Relaxed structures: ZrTiSi4

Films of ZrTiSi4 with (001) faces were cut to different thicknesses. Each has the bulk's composition, and bare surfaces. Indices refer to the conventional cell of the ordered crystal (C2/m). The in-plane lattice was held at the bulk's, and all atoms relaxed.

ZrTiSi4 (C2/m), relaxed in r2SCAN (VASP):
{"group": "C2/m", "cell": {"a": 14.258, "b": 3.616, "c": 7.231, "beta": 90.09}, "sites": [["Si", "4i", 0.0545, 0.5, 0.3664], ["Si", "4i", 0.0563, 0.5, 0.8832], ["Si", "4i", 0.2471, 0.5, 0.1216], ["Si", "4i", 0.2474, 0, 0.3701], ["Ti", "4i", 0.1059, 0, 0.1236], ["Zr", "4i", 0.1042, 0, 0.6262]]}

The (001) surface of ZrTiSi4 (C2/m), 7.2 Å film, relaxed in r2SCAN (VASP):
12
Lattice="3.6163 0 0 -1.8082 7.1284 0 0 0 18.3922" pbc="T T F"
Zr 0 1.443 6.524
Si 0 6.478 6.455
Si 1.808 3.614 6.593
Si 0 3.588 8.248
Si 1.808 0.786 8.346
Ti 1.808 5.679 8.274
Si 0 6.32 10.046
Ti 0 1.427 10.118
Si 1.808 3.518 10.144
Si 0 3.492 11.799
Si 1.808 0.627 11.937
Zr 1.808 5.663 11.868

The (001) surface of ZrTiSi4 (C2/m), 7.2 Å film, relaxed in PBEsol (GPAW):
12
Lattice="3.6084 0 0 -1.8042 6.9887 0 0 0 18.3922" pbc="T T F"
Zr 0 1.399 6.516
Si 0 6.283 6.466
Si 1.804 3.569 6.578
Si 1.804 0.791 8.334
Si 0 3.515 8.259
Ti 1.804 5.576 8.3
Ti 0 1.391 10.093
Si 1.804 3.452 10.133
Si 0 6.175 10.058
Si 0 3.397 11.814
Si 1.804 0.684 11.927
Zr 1.804 5.568 11.876

The (001) surface of ZrTiSi4 (C2/m), 14.4 Å film, relaxed in r2SCAN (VASP):
24
Lattice="3.6163 0 0 -1.8082 7.1284 0 0 0 25.6128" pbc="T T F"
Si 0 6.469 6.443
Zr 0 1.462 6.521
Si 1.808 3.62 6.56
Si 0 3.604 8.231
Si 1.808 0.786 8.325
Ti 1.808 5.67 8.278
Si 0 6.32 10.023
Ti 0 1.486 10.087
Si 1.808 3.517 10.06
Si 1.808 0.759 11.837
Si 0 3.505 11.844
Zr 1.808 5.638 11.891
Zr 0 1.457 13.722
Si 1.808 3.589 13.768
Si 0 6.335 13.776
Ti 1.808 5.609 15.526
Si 1.808 0.775 15.59
Si 0 3.578 15.553
Ti 0 1.425 17.335
Si 0 6.309 17.288
Si 1.808 3.49 17.382
Si 0 3.475 19.053
Zr 1.808 5.633 19.091
Si 1.808 0.626 19.17

The (001) surface of ZrTiSi4 (C2/m), 14.4 Å film, relaxed in PBEsol (GPAW):
24
Lattice="3.6084 0 0 -1.8042 6.9887 0 0 0 25.6128" pbc="T T F"
Zr 0 1.418 6.521
Si 0 6.277 6.462
Si 1.804 3.57 6.55
Si 0 3.53 8.242
Si 1.804 0.797 8.324
Ti 1.804 5.568 8.307
Si 0 6.166 10.032
Ti 0 1.44 10.086
Si 1.804 3.448 10.058
Si 1.804 0.782 11.839
Si 0 3.433 11.849
Zr 1.804 5.542 11.891
Zr 0 1.414 13.722
Si 1.804 3.523 13.764
Si 0 6.173 13.774
Ti 1.804 5.516 15.527
Si 1.804 0.79 15.581
Si 0 3.508 15.555
Ti 0 1.388 17.306
Si 0 6.159 17.288
Si 1.804 3.426 17.371
Si 0 3.385 19.063
Zr 1.804 5.538 19.091
Si 1.804 0.679 19.151

The (001) surface of ZrTiSi4 (C2/m), 21.7 Å film, relaxed in r2SCAN (VASP):
36
Lattice="3.6163 0 0 -1.8082 7.1284 0 0 0 32.8334" pbc="T T F"
Si 0 6.458 6.442
Zr 0 1.458 6.519
Si 1.808 3.608 6.549
Si 0 3.602 8.22
Si 1.808 0.779 8.323
Ti 1.808 5.66 8.284
Si 1.808 3.515 10.041
Si 0 6.316 10.025
Ti 0 1.484 10.087
Si 1.808 0.76 11.835
Si 0 3.506 11.831
Zr 1.808 5.631 11.895
Zr 0 1.463 13.72
Si 1.808 3.582 13.733
Si 0 6.335 13.77
Si 0 3.586 15.531
Ti 1.808 5.602 15.526
Si 1.808 0.782 15.574
Ti 0 1.482 17.307
Si 1.808 3.498 17.302
Si 0 6.301 17.26
Si 1.808 0.748 19.063
Si 0 3.501 19.101
Zr 1.808 5.62 19.113
Zr 0 1.453 20.939
Si 1.808 3.577 21.002
Si 0 6.323 20.999
Ti 1.808 5.599 22.746
Si 1.808 0.767 22.808
Si 0 3.569 22.792
Ti 0 1.424 24.55
Si 0 6.305 24.51
Si 1.808 3.481 24.614
Si 0 3.475 26.285
Zr 1.808 5.626 26.314
Si 1.808 0.626 26.392

The (001) surface of ZrTiSi4 (C2/m), 21.7 Å film, relaxed in PBEsol (GPAW):
36
Lattice="3.6084 0 0 -1.8042 6.9887 0 0 0 32.8334" pbc="T T F"
Zr 0 1.416 6.521
Si 1.804 3.565 6.542
Si 0 6.268 6.464
Si 0 3.532 8.232
Si 1.804 0.792 8.325
Ti 1.804 5.561 8.313
Si 1.804 3.447 10.043
Si 0 6.164 10.036
Ti 0 1.44 10.09
Si 1.804 0.784 11.839
Si 0 3.436 11.837
Zr 1.804 5.538 11.898
Zr 0 1.419 13.725
Si 1.804 3.514 13.732
Si 0 6.175 13.774
Si 0 3.513 15.533
Ti 1.804 5.508 15.529
Si 1.804 0.799 15.575
Ti 0 1.437 17.304
Si 1.804 3.432 17.3
Si 0 6.145 17.259
Si 1.804 0.769 19.06
Si 0 3.43 19.102
Zr 1.804 5.526 19.109
Zr 0 1.407 20.935
Si 1.804 3.509 20.996
Si 0 6.161 20.994
Ti 1.804 5.505 22.744
Si 1.804 0.78 22.797
Si 0 3.498 22.791
Ti 0 1.384 24.52
Si 0 6.153 24.508
Si 1.804 3.413 24.601
Si 0 3.38 26.291
Zr 1.804 5.529 26.312
Si 1.804 0.677 26.37
